Ba3PbSn2O9 (P-3m1)

The starting structure is a calculated one from the Alexandria database (agm004672518).

How was it computed?
r2SCAN: meta-GGA DFT (our DFT code), gave the structure
HSE06: hybrid DFT (our DFT code), relaxed for itself
PBEsol: plane-wave DFT (our DFT code), relaxed for itself

Computing times, on virtual CPUs of a shared AMD EPYC server
Method | k-points | One run
r2SCAN (our DFT code) | 7×7×5 | 62 s on 1 CPU
PBEsol (our DFT code) | 7×7×5 | 44 s on 1 CPU
SCAN (VASP) | 7×7×5 | not given
mBEEF (VASP) | 7×7×5 | not given
HSE03 (our DFT code) | 7×7×5 | 42 s on 8 CPUs
HSE06 (our DFT code) | 7×7×5 | 42 s on 8 CPUs
One run is the wall time to compute the 15-atom cell from scratch, at fixed geometry with those k-points, plus any analysis of its bands, orbitals and charges, which differs between methods.

Spin-orbit coupling is left out of the properties listed below, though the crystal holds Pb. The density of states is a broadened average over interpolated bands, and can be 20% or more from the value at the Fermi level itself.

What does the calculation predict?
Property | Method and value
Band gap (eV) | r2SCAN gives 0.41, HSE06 gives 1.48, PBEsol gives 0.00
Formation energy (eV/atom) | r2SCAN gives −2.273, HSE06 gives −2.055, PBEsol gives −2.116
Volume per atom (Å³) | r2SCAN gives 14.63, HSE06 gives 14.50, PBEsol gives 14.54
Bulk modulus (GPa) | PBEsol gives 137
Density of states within 0.4 eV of E_F (states/eV per atom) | PBEsol gives 0.32
Shear modulus (GPa) | PBEsol gives 85

In r2SCAN the valence edge is mainly O p; the conduction edge is mainly Sn s, Pb s and O s.

What is known of its stability?
At 0 K, r2SCAN finds no imaginary vibration at the zone centre, though PBEsol finds it unstable, with imaginary vibration at the zone centre (down to 65i cm⁻¹).

Where are the atoms?
The crystal is trigonal (P-3m1). Its primitive cell in fractional coordinates:
a, b, c = 5.914, 5.914, 7.248 Å; α, β, γ = 90°, 90°, 120°
O 0.5 0 0
O 0 0.5 0
O 0.5 0.5 0
O 0.1706 0.8294 0.6727
O 0.8294 0.1706 0.3273
O 0.1706 0.3413 0.6727
O 0.8294 0.6587 0.3273
O 0.6587 0.8294 0.6727
O 0.3413 0.1706 0.3273
Sn 0.3333 0.6667 0.8391
Sn 0.6667 0.3333 0.1609
Ba 0 0 0
Ba 0.3333 0.6667 0.3346
Ba 0.6667 0.3333 0.6654
Pb 0 0 0.5